Relaxed structures: ScTiN2

A uniaxial stress strained ScTiN2 along [010]. Positive strain is tensile. The atoms and the rest of the lattice relaxed, so that the only stress is the imposed one.

ScTiN2 (Pmmn), -2% uniaxial strain along [010], relaxed in PBE (VASP):
{"group": "Pmmn", "origin": 2, "cell": {"a": 3.092, "b": 4.294, "c": 6.222}, "sites": [["N", "2b", 0.25, 0.75, 0.1164], ["N", "2b", 0.25, 0.75, 0.6367], ["Sc", "2a", 0.25, 0.25, 0.628], ["Ti", "2a", 0.25, 0.25, 0.1204]]}

ScTiN2 (Pmmn), -1% uniaxial strain along [010], relaxed in PBE (VASP):
{"group": "Pmmn", "origin": 2, "cell": {"a": 3.086, "b": 4.338, "c": 6.21}, "sites": [["N", "2b", 0.25, 0.75, 0.1162], ["N", "2b", 0.25, 0.75, 0.6367], ["Sc", "2a", 0.25, 0.25, 0.6278], ["Ti", "2a", 0.25, 0.25, 0.1206]]}

ScTiN2 (Pmmn), +1% uniaxial strain along [010], relaxed in PBE (VASP):
{"group": "Pmmn", "origin": 2, "cell": {"a": 3.075, "b": 4.425, "c": 6.186}, "sites": [["N", "2b", 0.25, 0.75, 0.1159], ["N", "2b", 0.25, 0.75, 0.6367], ["Sc", "2a", 0.25, 0.25, 0.6276], ["Ti", "2a", 0.25, 0.25, 0.1211]]}

ScTiN2 (Pmmn), +2% uniaxial strain along [010], relaxed in PBE (VASP):
{"group": "Pmmn", "origin": 2, "cell": {"a": 3.069, "b": 4.469, "c": 6.176}, "sites": [["N", "2b", 0.25, 0.75, 0.1158], ["N", "2b", 0.25, 0.75, 0.6367], ["Sc", "2a", 0.25, 0.25, 0.6275], ["Ti", "2a", 0.25, 0.25, 0.1213]]}

ScTiN2 (Pmmn), +2% uniaxial strain along [010], other dimensions held, relaxed in PBE (VASP):
{"group": "Pmmn", "origin": 2, "cell": {"a": 3.08, "b": 4.469, "c": 6.198}, "sites": [["N", "2b", 0.25, 0.75, 0.1158], ["N", "2b", 0.25, 0.75, 0.6368], ["Sc", "2a", 0.25, 0.25, 0.6276], ["Ti", "2a", 0.25, 0.25, 0.1212]]}
